Relaxed structures: Cd11CuZn2S2Te12

A second Cu atom was put on Cd sites at different distances from the first, in Cu-doped Cd6ZnSTe6. All runs used one cell of 28 atoms, in which the atoms and the lattice relaxed.

Cd11CuZn2S2Te12 (P1), relaxed in r2SCAN:
28
Lattice="-7.4405 2.2176 0.0269 0.0018 8.8764 0.0004 1.4001 -4.4385 -13.4998" pbc="T T T"
Cd -5.978 2.231 -13.453
Te -1.348 4.419 -13.07
Te -1.328 0.016 -13.047
Cd -1.963 -2.225 -11.444
Cd -1.945 2.223 -11.395
Te -4.766 6.645 -10.993
Te -4.75 2.229 -10.922
Cd -5.629 -0.021 -9.469
Cd -5.625 4.458 -9.428
S -0.726 -2.223 -9.201
S -0.729 2.225 -9.147
Cd -1.352 -0.017 -7.974
Cd -1.298 4.457 -7.91
Te -4.056 -0.163 -7.128
Te -4.019 4.602 -7.102
Cd -4.621 2.216 -5.701
Cu -4.639 6.658 -5.67
Te 0.008 -0.003 -5.477
Te 0.226 4.444 -5.512
Cd -0.706 6.599 -3.956
Cd -0.624 2.275 -3.938
Te -3.466 6.643 -3.364
Te -3.35 2.227 -3.182
Zn -3.988 4.488 -1.89
Zn -3.991 8.822 -1.922
Te -6.596 4.447 -1.496
Te -6.613 8.864 -1.543
Cd -7.408 2.203 -0.008

Cd11CuZn2S2Te12 (P1), relaxed in PBEsol:
28
Lattice="-7.37 2.1951 0.0252 0.0011 8.7837 0.0003 1.3846 -4.3922 -13.3578" pbc="T T T"
Cd -5.926 2.208 -13.31
Te -1.318 0.016 -12.909
Te -1.336 4.374 -12.93
Cd -1.943 -2.201 -11.317
Cd -1.927 2.2 -11.271
Te -4.719 6.577 -10.879
Te -4.702 2.206 -10.808
Cd -5.578 -0.02 -9.368
Cd -5.576 4.412 -9.331
S -0.719 -2.2 -9.099
S -0.724 2.202 -9.046
Cd -1.343 -0.015 -7.886
Cd -1.293 4.41 -7.822
Te -4.02 -0.171 -7.051
Te -3.987 4.561 -7.028
Cd -4.577 2.193 -5.656
Cu -4.6 6.588 -5.607
Te 0.23 4.399 -5.457
Te 0.01 -0.004 -5.418
Cd -0.626 2.255 -3.901
Cd -0.701 6.527 -3.912
Te -3.434 6.574 -3.34
Te -3.323 2.203 -3.157
Zn -3.95 4.442 -1.875
Zn -3.951 8.728 -1.904
Te -6.538 4.402 -1.487
Te -6.551 8.771 -1.528
Cd -7.339 2.182 -0.009

Cd5CuZnSTe6 (P1), middle pair, relaxed in r2SCAN:
28
Lattice="-7.3761 2.176 0.0392 0.0254 8.7883 0.0184 1.3918 -4.418 -13.4193" pbc="T T T"
Te -1.086 -0.003 -13.016
Te -1.295 4.333 -12.979
Cd -1.891 -2.179 -11.415
Cd -1.948 2.11 -11.35
Te -4.767 2.161 -11.073
Te -4.659 6.555 -10.913
Cd -5.56 0.003 -9.456
Cd -5.546 4.312 -9.436
S -0.704 -2.209 -9.144
S -0.708 2.17 -9.11
Cd -1.323 -0.03 -7.885
Cd -1.264 4.382 -7.868
Te -4.031 -0.163 -7.093
Te -3.985 4.522 -7.085
Cd -4.59 2.182 -5.645
Cu -4.603 6.561 -5.638
Te -0.009 0.002 -5.362
Te 0.213 4.376 -5.444
Cd -0.609 2.259 -3.786
Cd -0.649 6.508 -3.834
Te -3.435 6.561 -3.34
Te -3.367 2.199 -3.113
Zn -3.984 8.701 -1.868
Zn -3.949 4.453 -1.801
Te -6.586 8.594 -1.37
Te -6.549 4.541 -1.32
Cd -7.316 2.161 -0.025
Cu -7.309 6.578 0.046

Cd5CuZnSTe6 (P1), middle pair, relaxed in PBEsol:
28
Lattice="-7.3029 2.1558 0.0311 0.0244 8.7044 0.0158 1.3655 -4.3722 -13.2678" pbc="T T T"
Te -1.081 0.001 -12.87
Te -1.291 4.294 -12.836
Cd -1.882 -2.155 -11.287
Cd -1.938 2.092 -11.221
Te -4.727 2.144 -10.963
Te -4.622 6.495 -10.801
Cd -5.513 0.009 -9.356
Cd -5.501 4.272 -9.338
S -0.706 -2.186 -9.039
S -0.71 2.154 -9.005
Cd -1.32 -0.027 -7.798
Cd -1.267 4.343 -7.778
Te -4.002 -0.166 -7.015
Te -3.961 4.488 -7.009
Cd -4.549 2.163 -5.596
Cu -4.565 6.502 -5.58
Te 0.21 4.337 -5.386
Te -0.015 0.002 -5.301
Cd -0.644 6.447 -3.789
Cd -0.608 2.24 -3.746
Te -3.405 6.496 -3.318
Te -3.337 2.181 -3.087
Zn -3.943 8.619 -1.858
Zn -3.912 4.411 -1.784
Te -6.523 8.506 -1.362
Te -6.491 4.505 -1.313
Cd -7.239 2.141 -0.04
Cu -7.239 6.516 0.039

Cd5CuZnSTe6 (P1), far pair, relaxed in r2SCAN:
28
Lattice="-7.3789 2.1792 0.0288 0.0273 8.8074 0.0127 1.3754 -4.4186 -13.3775" pbc="T T T"
Te -1.101 4.365 -13
Te -1.311 -0.014 -12.931
Cd -1.983 -2.292 -11.384
Cd -1.884 2.239 -11.328
Te -4.777 6.553 -11.098
Te -4.675 2.19 -10.827
Cd -5.578 -0.11 -9.464
Cd -5.564 4.451 -9.397
S -0.728 -2.237 -9.145
S -0.71 2.209 -9.057
Cd -1.339 -0.038 -7.919
Cd -1.27 4.415 -7.793
Te -4.041 -0.195 -7.099
Te -3.996 4.566 -7.048
Cd -4.611 2.174 -5.688
Cu -4.601 6.597 -5.592
Te -0.027 -0.022 -5.403
Te 0.22 4.415 -5.37
Cd -0.594 2.226 -3.816
Cd -0.667 6.563 -3.784
Te -3.464 6.588 -3.289
Te -3.344 2.198 -3.169
Zn -4.007 4.414 -1.85
Zn -3.937 8.768 -1.833
Te -6.551 8.929 -1.362
Te -6.584 4.233 -1.347
Cu -7.339 2.161 -0.022
Cd -7.285 6.589 0.024

Cd5CuZnSTe6 (P1), far pair, relaxed in PBEsol:
28
Lattice="-7.3023 2.1582 0.0207 0.0272 8.7234 0.0106 1.3478 -4.3735 -13.2307" pbc="T T T"
Te -1.093 4.327 -12.86
Te -1.308 -0.013 -12.791
Cd -1.97 -2.268 -11.255
Cd -1.876 2.22 -11.205
Te -4.734 6.49 -10.991
Te -4.637 2.17 -10.719
Cd -5.526 -0.11 -9.368
Cd -5.517 4.411 -9.302
S -0.728 -2.213 -9.041
S -0.715 2.19 -8.956
Cd -1.336 -0.034 -7.831
Cd -1.271 4.375 -7.71
Te -4.011 -0.2 -7.022
Te -3.97 4.532 -6.975
Cd -4.568 2.155 -5.644
Cu -4.56 6.536 -5.532
Te -0.033 -0.022 -5.342
Te 0.216 4.376 -5.317
Cd -0.593 2.21 -3.777
Cd -0.66 6.498 -3.741
Te -3.429 6.527 -3.267
Te -3.317 2.177 -3.145
Zn -3.965 4.376 -1.837
Zn -3.895 8.684 -1.818
Te -6.486 8.85 -1.355
Te -6.523 4.187 -1.342
Cu -7.264 2.143 -0.026
Cd -7.206 6.526 0.008
